Relaxed structures: C14N2H6SeS

Hydrostatic pressure was applied to C14N2H6SeS. The atoms and the lattice relaxed at each pressure.

C14N2H6SeS (P1), relaxed in rVV10:
24
Lattice="3.6723 1.049 -0.2986 1.8182 6.5857 0.0278 -1.1238 0.2057 12.3308" pbc="T T T"
C 5.239 7.08 0.563
N 3.565 1.675 1.093
S 1.266 4.697 1.997
C 3.458 1.597 2.463
H 3.813 3.667 2.953
C 3.592 2.679 3.35
C 1.357 5.831 3.317
C 3.451 2.461 4.709
C 1.222 5.606 4.688
H 1.018 4.617 5.098
H 3.566 3.305 5.391
C -0.492 0.121 5.532
C 1.138 6.531 6.997
N 0.957 5.396 7.616
Se 2.949 2.565 7.814
C 0.813 5.525 8.984
C 2.72 1.305 9.203
H 0.595 3.432 9.465
C 0.63 4.443 9.868
C 2.597 1.541 10.567
H 2.643 2.545 10.987
C 0.507 4.67 11.232
C 0.557 5.983 11.76
H 0.383 3.819 11.905

C14N2H6SeS (P1), at 1.5 GPa, relaxed in r2SCAN+D3(BJ):
24
Lattice="3.5098 0.9753 -0.358 1.6779 6.3203 -0.0212 -1.2824 0.1721 12.2129" pbc="T T T"
C 4.938 6.789 0.441
N 3.377 1.639 1.027
S 1.127 4.48 1.894
C 3.249 1.541 2.382
H 3.585 3.587 2.915
C 1.181 5.58 3.221
C 3.362 2.6 3.284
C 3.199 2.36 4.625
C 1.026 5.331 4.577
H 0.828 4.341 4.966
C 2.932 1.068 5.12
H 3.301 3.187 5.318
C 4.396 7.204 6.52
N 0.713 5.1 7.493
Se 2.637 2.43 7.647
C 0.566 5.24 8.849
C 2.434 1.211 9.038
H 0.405 3.168 9.363
C 0.408 4.177 9.742
C 2.306 1.464 10.389
H 2.341 2.466 10.794
C 0.274 4.419 11.091
C 0.294 5.731 11.595
H 0.17 3.582 11.771

C14N2H6SeS (P1), at 1.5 GPa, relaxed in rVV10:
24
Lattice="3.5263 0.9529 -0.3866 1.6537 6.2969 -0.0064 -1.3989 0.2362 12.2909" pbc="T T T"
C 4.924 6.75 0.429
N 3.38 1.633 1.004
S 1.082 4.452 1.922
C 3.238 1.535 2.368
H 3.567 3.595 2.896
C 3.341 2.604 3.272
C 1.124 5.568 3.256
C 3.167 2.369 4.621
C 0.96 5.323 4.621
H 0.761 4.328 5.015
C 2.895 1.071 5.124
H 3.263 3.207 5.314
C 4.321 7.194 6.544
N 0.622 5.111 7.563
Se 2.555 2.481 7.654
C 0.461 5.265 8.926
C 2.357 1.248 9.067
H 0.31 3.181 9.453
C 0.302 4.199 9.83
C 2.221 1.507 10.425
H 2.247 2.518 10.828
C 0.155 4.447 11.185
C 0.164 5.77 11.686
H 0.054 3.606 11.873

C14N2H6SeS (P1), at 3 GPa, relaxed in r2SCAN+D3(BJ):
24
Lattice="3.4175 0.8747 -0.444 1.5063 6.1148 -0.0623 -1.5752 0.192 12.1668" pbc="T T T"
C 4.68 6.517 0.305
N 3.244 1.574 0.938
S 0.948 4.3 1.823
C 3.072 1.463 2.287
H 3.349 3.507 2.843
C 3.133 2.515 3.198
C 0.936 5.389 3.157
C 2.931 2.267 4.529
C 0.748 5.129 4.506
H 0.568 4.135 4.887
C 2.677 0.967 5.009
H 2.995 3.093 5.228
C 3.936 6.898 6.358
N 0.373 4.896 7.429
Se 2.266 2.336 7.494
C 0.208 5.053 8.779
C 2.107 1.137 8.903
H 0.148 2.988 9.331
C 0.092 4.002 9.69
C 1.965 1.404 10.25
H 1.969 2.41 10.644
C -0.07 4.256 11.03
C -0.112 5.574 11.511
H -0.137 3.426 11.723

C14N2H6SeS (P1), at 3 GPa, relaxed in rVV10:
24
Lattice="3.4457 0.8149 -0.5129 1.4167 6.0901 -0.0827 -1.842 0.24 12.2211" pbc="T T T"
C 4.616 6.435 0.219
N 3.237 1.527 0.874
S 0.843 4.263 1.812
C 3.031 1.415 2.229
H 3.253 3.478 2.78
C 3.047 2.479 3.139
C 0.786 5.37 3.151
C 2.811 2.237 4.475
C 0.569 5.114 4.506
H 0.402 4.111 4.893
C 2.571 0.928 4.962
H 2.838 3.076 5.171
C 3.713 6.84 6.294
Se 2.039 2.336 7.437
N 0.153 4.894 7.452
C -0.047 5.065 8.807
C 1.91 1.123 8.873
H -0.044 2.991 9.375
C -0.143 4.01 9.729
C 1.745 1.393 10.226
H 1.717 2.407 10.618
C -0.342 4.266 11.073
C -0.435 5.594 11.547
H -0.389 3.431 11.774

C14N2H6SeS (P1), at 4.5 GPa, relaxed in r2SCAN+D3(BJ):
24
Lattice="3.349 0.852 -0.4466 1.4694 5.9875 -0.0462 -1.5669 0.2263 12.1553" pbc="T T T"
C 4.583 6.398 0.313
N 3.183 1.581 0.933
S 0.92 4.201 1.821
C 3.01 1.459 2.281
H 3.291 3.495 2.853
C 3.071 2.503 3.199
C 0.908 5.279 3.161
C 2.867 2.249 4.526
C 0.72 5.011 4.509
H 0.542 4.016 4.886
C 2.611 0.948 4.997
H 2.93 3.072 5.227
C 3.826 6.755 6.359
N 0.313 4.782 7.438
Se 2.213 2.327 7.46
C 0.161 4.954 8.788
C 2.053 1.146 8.881
H 0.092 2.898 9.367
C 0.04 3.915 9.71
C 1.929 1.428 10.226
H 1.952 2.436 10.611
C -0.108 4.183 11.047
C -0.131 5.505 11.514
H -0.176 3.361 11.749

C14N2H6SeS (P1), at 4.5 GPa, relaxed in rVV10:
24
Lattice="3.3781 0.8094 -0.5055 1.4077 5.98 -0.054 -1.8045 0.285 12.2122" pbc="T T T"
C 4.543 6.352 0.248
N 3.18 1.553 0.877
S 0.836 4.185 1.822
C 2.98 1.43 2.232
H 3.221 3.484 2.801
C 3.007 2.485 3.15
C 0.791 5.279 3.169
C 2.773 2.237 4.482
C 0.578 5.016 4.523
H 0.41 4.013 4.904
C 2.525 0.928 4.961
H 2.807 3.073 5.181
C 3.654 6.735 6.319
Se 2.03 2.35 7.417
N 0.129 4.802 7.475
C -0.054 4.99 8.83
C 1.887 1.157 8.863
H -0.086 2.924 9.423
C -0.168 3.948 9.763
C 1.742 1.444 10.214
H 1.744 2.461 10.597
C -0.348 4.221 11.103
C -0.406 5.554 11.564
H -0.406 3.394 11.813

C14N2H6SeS (P1), at 6 GPa, relaxed in r2SCAN+D3(BJ):
24
Lattice="3.2955 0.8494 -0.4432 1.4656 5.8959 -0.0233 -1.5277 0.2601 12.1505" pbc="T T T"
C 4.527 6.33 0.333
N 3.139 1.602 0.933
S 0.918 4.135 1.83
C 2.975 1.473 2.281
H 3.273 3.5 2.869
C 3.048 2.508 3.205
C 0.92 5.204 3.175
C 2.849 2.25 4.53
C 0.739 4.93 4.523
H 0.558 3.935 4.896
C 4.051 6.847 4.972
H 2.921 3.069 5.235
C 3.791 6.667 6.378
Se 2.21 2.337 7.443
N 0.303 4.704 7.46
C 0.165 4.89 8.808
C 2.04 1.173 8.872
H 0.059 2.841 9.407
C 0.026 3.862 9.739
C 1.933 1.467 10.215
H 1.979 2.475 10.594
C -0.108 4.142 11.073
C -0.099 5.466 11.53
H -0.191 3.327 11.781
